Monoclinic Na4VFe3O8 from first principles

The starting structure is that of Li4CrFe3O8 (C2/m), with Cr replaced by V, and Li replaced by Na.

Method
VASP relaxed the atoms and the lattice in PBE+U, with PBE PAW potentials (O, Na_pv, V_pv, Fe_pv), a 520 eV cutoff, Gaussian smearing of 0.05 eV, U = 3.25 eV on V d, U = 5.3 eV on Fe d and 4×4×5 k-points along the computed cell's own vectors. r2SCAN was run once at that geometry, with no U, from the same starting spins. The spins are collinear and spin–orbit coupling is left out, so no moment has an orbital part. An atom's moment is the part within a sphere round it, so the atoms' moments needn't add up to the cell's. In a test, such moments on V to Ni lay typically 0.2 to 0.4 μB from measured ordered moments. In a test, a search of spin orders like the one below ended with antiparallel spins for three in four known antiferromagnets, and with parallel ones for seven in eight ferromagnets.

Computing times, on virtual CPUs of a shared Intel Xeon server
Method | k-points | Work | Runs | Total CPU time
PBE+U (VASP) | 4×4×5 | 1 cell of 16 atoms, relaxed | 8 | 3 h
r2SCAN (VASP) | 4×4×5 | 1 cell of 16 atoms, fixed geometry | 1 | 47 min
A total includes any relaxation, mostly from another method's geometry, and further runs for band edges, spin states, other properties or references, whose cells and meshes can differ.

The PBE+U formation energy is against the pure elements, each relaxed by the same method but with no U on V or Fe. It includes the fitted corrections of Wang et al. (2021) that the Materials Project uses: −0.687 eV for each O, −1.700 eV for each V and −2.256 eV for each Fe. In a test on known compounds, such values lay typically 0.05 eV per atom from measured enthalpies, and over 0.18 in one case of ten. It doesn't show whether the crystal is stable against other compounds.

Structure
The crystal is monoclinic (C2/m). Its 16-atom cell in extended XYZ format, in Å:
16
Lattice="5.7008 -3.0666 0.1415 5.7008 3.0666 0.1415 -1.7537 0 4.9896" pbc="T T T"
O 6.436 -1.531 1.338
O 6.436 1.531 1.338
O -0.145 0 3.701
O 4.082 0 1.44
O 9.793 0 1.571
O 3.212 -1.531 3.935
O 5.565 0 3.832
O 3.212 1.531 3.935
Na 2.85 -1.533 0.071
Na 2.85 1.533 0.071
Na 1.971 0 2.566
Na 7.677 0 2.706
V 0 0 0
Fe 5.701 0 0.141
Fe 4.824 -1.529 2.636
Fe 4.824 1.529 2.636

Spin moments in μB, in the same order of atoms:
PBE+U: 0.19 0.19 0.18 0.27 0.18 0.19 0.27 0.19 0.01 0.01 0.00 0.00 −1.84 4.28 4.28 4.28
r2SCAN: 0.23 0.23 0.22 0.33 0.22 0.23 0.33 0.23 0.01 0.01 0.00 0.00 −1.63 4.09 4.09 4.09

Results
Property | Method and value
Net spin moment of the 16-atom cell | PBE+U gives 13.00 μB, r2SCAN gives 13.00 μB
Formation energy | PBE+U gives −1.946 eV/atom
Volume | PBE+U gives 11.00 Å³ per atom

In PBE+U the state given has antiparallel spins that don't cancel, and a gap at the computed k-points. Its spins started with sizes of 3 μB on V and 5 μB on Fe. The crystal was first relaxed from a start with parallel spins, and two other patterns of signs were then tried at that geometry. The lower lay 18 meV per atom of Fe or V below the first state, so it was relaxed in its turn and is the one given. The first had parallel spins, with a net moment of 17.00 μB for this cell. An order that wasn't tried may lie lower. The relaxation kept the symmetry of the atoms and their starting spins. Any distortions of under 0.02 Å were then averaged out.